Relaxed structures: Ag3PS4

In Ag3PS4, one Ag atom in 12 (site 1 of 2) was replaced by In, Sn or Bi. All runs used one cell of 32 atoms, in which the atoms and the lattice relaxed.

Ag3PS4 (Pmn21), relaxed in r2SCAN+D3(BJ):
{"group": "Pmn2_1", "cell": {"a": 7.547, "b": 6.936, "c": 6.365}, "sites": [["Ag", "2a", 0, 0.1589, 0.9696], ["Ag", "4b", 0.2099, 0.2881, 0.5552], ["P", "2a", 0, 0.7977, 0.5307], ["S", "2a", 0, 0.0608, 0.3819], ["S", "2a", 0, 0.8099, 0.8515], ["S", "4b", 0.2203, 0.6448, 0.4352]]}

In substituting for Ag (site 1 of 2) in Ag3PS4 (Pmn21), 1 in 12, relaxed in r2SCAN:
32
Lattice="0 -6.6756 -6.5074 0 6.5678 -6.3959 8.3279 0.0539 6.4517" pbc="T T T"
S 0 -0.703 -10.194
Ag 1.976 -1.942 -9.401
P 0 1.234 -9.421
S 0 -5.052 -7.545
S 0 1.134 -7.365
S 2.911 -2.48 -7.15
S 4.216 0.655 -7.031
In 0 -1.701 -6.564
P 4.361 -1.303 -6.355
Ag 2.171 2.002 -6.336
Ag 0 5.956 -6.232
Ag 2.097 -4.811 -6.052
Ag 6.231 1.811 -5.996
S 4.217 -1.394 -4.294
S 4.111 5.228 -4.238
S 0 -0.601 -3.767
S 1.702 2.268 -3.804
S 1.756 -4.463 -3.626
S 6.571 2.159 -3.57
Ag 4.809 -5.946 -3.103
P 0 1.342 -3.093
Ag 2.003 -1.977 -3.022
Ag 3.519 0.676 -3.047
Ag 6.325 4.644 -2.966
Ag 6.352 -1.889 -2.949
S 5.417 -2.426 -0.699
S 4.112 0.708 -0.579
S 2.121 -2.01 -0.459
S 6.207 4.612 -0.404
P 3.967 -1.249 0.097
Ag 6.157 2.056 0.116
S 6.626 2.321 2.647

In substituting for Ag (site 1 of 2) in Ag3PS4 (Pmn21), 1 in 12, relaxed in PBEsol:
32
Lattice="0 -6.5515 -6.403 0 6.4769 -6.3253 8.1948 0.0373 6.3641" pbc="T T T"
S 0 -0.7 -10.084
Ag 1.914 -1.937 -9.259
P 0 1.239 -9.295
S 0 -4.922 -7.407
S 0 1.112 -7.236
S 2.851 -2.439 -7.051
S 4.142 0.729 -6.921
In 0 -1.716 -6.534
P 4.295 -1.24 -6.259
Ag 2.103 2.026 -6.256
Ag 0 5.899 -6.175
Ag 2.041 -4.694 -5.952
Ag 6.154 1.82 -5.913
S 4.173 -1.36 -4.188
S 4.022 5.154 -4.149
S 0 -0.646 -3.781
S 1.715 2.224 -3.768
S 1.777 -4.381 -3.557
S 6.418 2.133 -3.518
P 0 1.292 -3.067
Ag 4.723 -5.855 -3.004
Ag 1.982 -1.936 -3
Ag 3.472 0.659 -2.965
Ag 6.213 4.578 -2.961
Ag 6.281 -1.899 -2.895
S 5.343 -2.402 -0.687
S 4.053 0.766 -0.557
S 2.049 -1.965 -0.48
S 6.146 4.549 -0.441
P 3.899 -1.203 0.105
Ag 6.091 2.063 0.108
S 6.48 2.261 2.596

In substituting for Ag (site 1 of 2) in Ag3PS4 (Pmn21), 1 in 12, relaxed in r2SCAN+D3(BJ) (doubtful: it relaxed to a cell whose proportions differ from the given one's by over 8%):
32
Lattice="0 -6.7868 -6.6911 0 6.5501 -6.4461 7.7623 0.1183 6.5686" pbc="T T T"
S 0 -0.814 -10.46
P 0 1.012 -9.53
S 0 -4.974 -7.763
S 0 0.746 -7.508
S 2.66 -2.615 -7.439
S 3.915 0.524 -7.284
S 1.879 4.485 -6.802
P 4.014 -1.395 -6.539
Ag 1.969 1.905 -6.348
Ag 0 6.222 -6.283
In 0 -2.076 -6.244
Ag 2.126 -4.863 -6.096
Ag 5.636 1.805 -5.974
S 3.631 -1.41 -4.522
S 1.718 2.288 -3.858
S 0 -0.487 -3.828
S 1.702 -4.507 -3.682
S 6.06 2.162 -3.559
Ag 3.975 -5.86 -3.408
Ag 3.787 0.809 -3.285
Ag 5.728 -1.93 -3.214
P 0 1.435 -3.108
Ag 2.034 4.738 -3.091
Ag 1.621 -2.096 -2.836
Ag 6.141 4.573 -2.713
S 5.102 -2.497 -0.871
S 3.847 0.642 -0.716
S 5.884 4.603 -0.233
P 3.748 -1.277 0.029
Ag 5.794 2.023 0.22
S 4.131 -1.292 2.047
S 6.045 2.407 2.711

Sn substituting for Ag (site 1 of 2) in Ag3PS4 (Pmn21), 1 in 12, relaxed in r2SCAN:
32
Lattice="0 -6.8592 -6.6668 0 6.56 -6.36 7.9771 0.1496 6.5134" pbc="T T T"
S 0 -0.893 -10.379
P 0 0.967 -9.497
S 0 -4.865 -7.594
S 0 0.75 -7.422
S 2.714 -2.568 -7.196
S 3.98 0.574 -7.104
Sn 0 -1.888 -6.647
P 4.179 -1.357 -6.42
Ag 1.941 2.004 -6.26
Ag 0 6.199 -6.294
Ag 2.081 -4.977 -6.093
Ag 5.896 1.733 -5.94
S 4.005 -1.454 -4.379
S 0 -0.821 -4.327
S 3.973 5.256 -4.225
S 1.697 2.182 -3.747
S 1.739 -4.619 -3.649
S 6.238 2.09 -3.496
Ag 4.246 -5.962 -3.298
Ag 1.757 -2.051 -3.061
Ag 3.731 0.748 -3.145
Ag 6.075 -2.125 -3.041
P 0 1.225 -2.958
Ag 1.903 4.585 -2.888
Ag 6.22 4.658 -2.908
S 5.263 -2.418 -0.683
S 3.997 0.724 -0.591
S 1.975 -1.995 -0.533
S 6.003 4.715 -0.38
P 3.798 -1.207 0.093
Ag 6.036 2.154 0.254
S 6.28 2.332 2.767

Sn substituting for Ag (site 1 of 2) in Ag3PS4 (Pmn21), 1 in 12, relaxed in PBEsol:
32
Lattice="0 -6.6978 -6.547 0 6.4554 -6.297 7.8731 0.1212 6.422" pbc="T T T"
S 0 -0.854 -10.255
Ag 1.813 -2.224 -9.369
P 0 1.017 -9.361
S 0 -4.705 -7.455
S 0 0.8 -7.286
S 2.692 -2.541 -7.091
S 3.913 0.652 -6.986
Sn 0 -1.877 -6.623
P 4.137 -1.288 -6.321
Ag 1.886 2.048 -6.188
Ag 0 6.107 -6.236
Ag 2.013 -4.857 -5.989
Ag 5.861 1.719 -5.864
S 4.011 -1.42 -4.266
S 0 -0.802 -4.231
S 3.862 5.157 -4.141
S 1.699 2.117 -3.715
S 1.768 -4.496 -3.581
S 6.105 2.08 -3.456
Ag 4.178 -5.839 -3.184
Ag 1.818 -1.982 -3.07
Ag 3.695 0.737 -3.059
P 0 1.108 -2.956
Ag 6.06 -2.102 -2.947
Ag 6.055 4.595 -2.945
S 5.181 -2.42 -0.669
S 1.911 -1.941 -0.568
S 3.96 0.774 -0.564
S 5.962 4.635 -0.443
P 3.736 -1.167 0.101
Ag 5.987 2.169 0.234
S 6.174 2.238 2.707

Sn substituting for Ag (site 1 of 2) in Ag3PS4 (Pmn21), 1 in 12, relaxed in r2SCAN+D3(BJ):
32
Lattice="0 -6.8262 -6.6573 0 6.4933 -6.315 7.8562 0.1664 6.4861" pbc="T T T"
S 0 -0.903 -10.359
P 0 0.933 -9.443
S 0 -4.796 -7.582
S 0 0.685 -7.383
S 2.682 -2.602 -7.186
S 3.913 0.543 -7.099
Sn 0 -1.941 -6.594
P 4.119 -1.373 -6.399
Ag 0 6.179 -6.265
Ag 1.908 1.961 -6.221
Ag 2.069 -4.97 -6.059
Ag 5.787 1.69 -5.888
S 3.928 -1.47 -4.366
S 0 -0.791 -4.313
S 3.928 5.19 -4.195
S 1.692 2.15 -3.727
S 1.726 -4.562 -3.636
S 6.131 2.097 -3.465
Ag 4.092 -5.893 -3.35
Ag 3.764 0.767 -3.179
Ag 5.995 -2.124 -3.032
Ag 1.717 -2.019 -3.019
P 0 1.188 -2.939
Ag 1.861 4.536 -2.861
Ag 6.139 4.641 -2.848
S 5.174 -2.436 -0.7
S 3.943 0.709 -0.613
S 1.911 -1.989 -0.52
S 5.945 4.671 -0.348
P 3.737 -1.206 0.087
Ag 5.949 2.127 0.265
S 6.164 2.316 2.759

Bi substituting for Ag (site 1 of 2) in Ag3PS4 (Pmn21), 1 in 12, relaxed in r2SCAN:
32
Lattice="0 -6.896 -6.632 0 6.7081 -6.4401 7.8824 0.0939 6.536" pbc="T T T"
S 0 -0.788 -10.35
P 0 1.113 -9.527
S 0 0.961 -7.459
S 0 -4.808 -7.441
S 2.742 -2.627 -7.267
S 3.846 0.59 -7.135
Bi 0 -1.838 -6.938
P 4.106 -1.323 -6.438
Ag 0 6.393 -6.285
Ag 1.864 2.207 -6.205
Ag 2.163 -5.04 -6.043
Ag 5.719 1.762 -5.947
S 0 -1.035 -4.572
S 3.899 -1.41 -4.406
S 3.983 5.392 -4.31
S 1.69 2.207 -3.685
S 1.737 -4.635 -3.624
S 6.145 2.167 -3.528
Ag 4.102 -5.975 -3.268
Ag 3.78 0.827 -3.172
Ag 5.968 -2.168 -3.147
Ag 1.914 4.634 -3.051
Ag 1.671 -2.045 -3.027
Ag 6.211 4.757 -2.931
P 0 1.238 -2.818
S 5.141 -2.533 -0.731
S 4.036 0.684 -0.599
S 1.928 -1.984 -0.512
S 5.955 4.818 -0.416
P 3.776 -1.229 0.098
Ag 6.019 2.301 0.331
S 6.193 2.301 2.851

Bi substituting for Ag (site 1 of 2) in Ag3PS4 (Pmn21), 1 in 12, relaxed in PBEsol:
32
Lattice="0 -6.7318 -6.5179 0 6.578 -6.3601 7.7974 0.0769 6.439" pbc="T T T"
S 0 -0.795 -10.22
P 0 1.112 -9.386
S 0 -4.698 -7.345
S 0 0.976 -7.31
S 2.71 -2.587 -7.143
S 3.809 0.665 -7.015
Bi 0 -1.806 -6.846
P 4.071 -1.259 -6.328
Ag 0 6.25 -6.215
Ag 1.85 2.204 -6.149
Ag 2.077 -4.909 -5.949
Ag 5.72 1.746 -5.87
S 0 -0.918 -4.428
S 3.883 -1.375 -4.284
S 3.914 5.279 -4.205
S 1.698 2.15 -3.682
S 1.761 -4.522 -3.559
S 6.037 2.133 -3.48
Ag 4.059 -5.844 -3.16
Ag 3.738 0.811 -3.082
Ag 5.925 -2.133 -3.041
Ag 1.693 -2.005 -3.024
Ag 1.873 4.522 -2.962
P 0 1.131 -2.865
Ag 6.105 4.65 -2.945
S 5.087 -2.51 -0.704
S 3.988 0.742 -0.576
S 1.884 -1.941 -0.541
S 5.914 4.714 -0.463
P 3.726 -1.182 0.111
Ag 5.947 2.281 0.29
S 6.1 2.227 2.757

Bi substituting for Ag (site 1 of 2) in Ag3PS4 (Pmn21), 1 in 12, relaxed in r2SCAN+D3(BJ):
32
Lattice="0 -6.8311 -6.6054 0 6.6451 -6.4143 7.7842 0.093 6.5099" pbc="T T T"
S 0 -0.769 -10.314
P 0 1.12 -9.478
S 0 -4.774 -7.415
S 0 0.947 -7.421
S 2.726 -2.643 -7.261
S 3.796 0.573 -7.128
Bi 0 -1.842 -6.948
P 4.058 -1.326 -6.417
Ag 1.866 2.166 -6.172
Ag 0 6.358 -6.24
Ag 2.162 -4.984 -5.99
Ag 5.622 1.754 -5.894
S 0 -0.995 -4.595
S 3.814 -1.423 -4.395
S 3.97 5.315 -4.3
S 1.683 2.192 -3.672
S 1.729 -4.555 -3.594
S 6.055 2.184 -3.499
Ag 4.016 -5.922 -3.283
Ag 3.768 0.817 -3.187
Ag 5.881 -2.129 -3.137
Ag 1.593 -1.984 -2.971
Ag 1.903 4.609 -3.041
Ag 6.191 4.754 -2.876
P 0 1.214 -2.817
S 5.058 -2.55 -0.751
S 3.989 0.666 -0.619
S 1.872 -1.979 -0.489
S 5.913 4.759 -0.394
P 3.726 -1.233 0.093
Ag 5.918 2.259 0.338
S 6.101 2.285 2.838
